Hg2Zn3SeTe4 (Imm2)

The starting structure is that of ZnTe (F-43m), with 2/5 of the Zn replaced by Hg and 1/5 of the Te replaced by Se in one ordered arrangement.

Method
LDA: plane-wave DFT (Quantum ESPRESSO), gave the structure
SevenNet-0: machine-learned potential, relaxed for itself

Computing times, on virtual CPUs of a shared server
Method | k-points | One run
LDA (Quantum ESPRESSO) | 5×5×5 | 2.1 min on 8 CPUs
SevenNet-0 | n/a | under 1 s on 1 CPU
One run is the wall time to compute the 10-atom cell from scratch, at fixed geometry with those k-points, plus any analysis of its bands, orbitals and charges, which differs between methods.

Spin-orbit coupling is left out of the properties listed below, though the crystal holds Hg and Te.

Properties
Property | LDA | SevenNet-0
Band gap (eV) | 0.03 | n/a
Formation energy (eV/atom) | −0.282 | −0.384
Volume per atom (Å³) | 28.39 | 31.08
Bulk modulus (GPa) | 54 | 40
Shear modulus (GPa) | 20 | 12
Highest TO phonon at Γ (cm⁻¹) | 199 | 173

The LDA gap is so narrow that the bands may be crossed or inverted. The force field Stillinger-Weber disagrees on the highest TO phonon at Γ, giving 295 cm⁻¹. Local-orbital PBE+D3 in the program SIESTA disagrees on the band gap, giving 0.46 eV.

Stability
At 0 K, LDA finds no imaginary vibration at the zone centre.

Structure
The crystal is orthorhombic (Imm2). Its primitive cell in POSCAR format:
Hg2Zn3SeTe4
1.0
0 -4.3047 0
-4.3227 0 0
2.1613 -2.1524 -15.2578
Zn Se Te Hg
3 1 4 2
Direct
0.899 0.101 0.202
0.3032 0.6968 0.3936
0.7067 0.2933 0.5866
0.439 0.061 0.122
0.8513 0.6487 0.2974
0.2551 0.2449 0.4898
0.6592 0.8408 0.6816
0.0457 0.4543 0.9087
0.102 0.898 0.7959
0.4888 0.5112 0.0224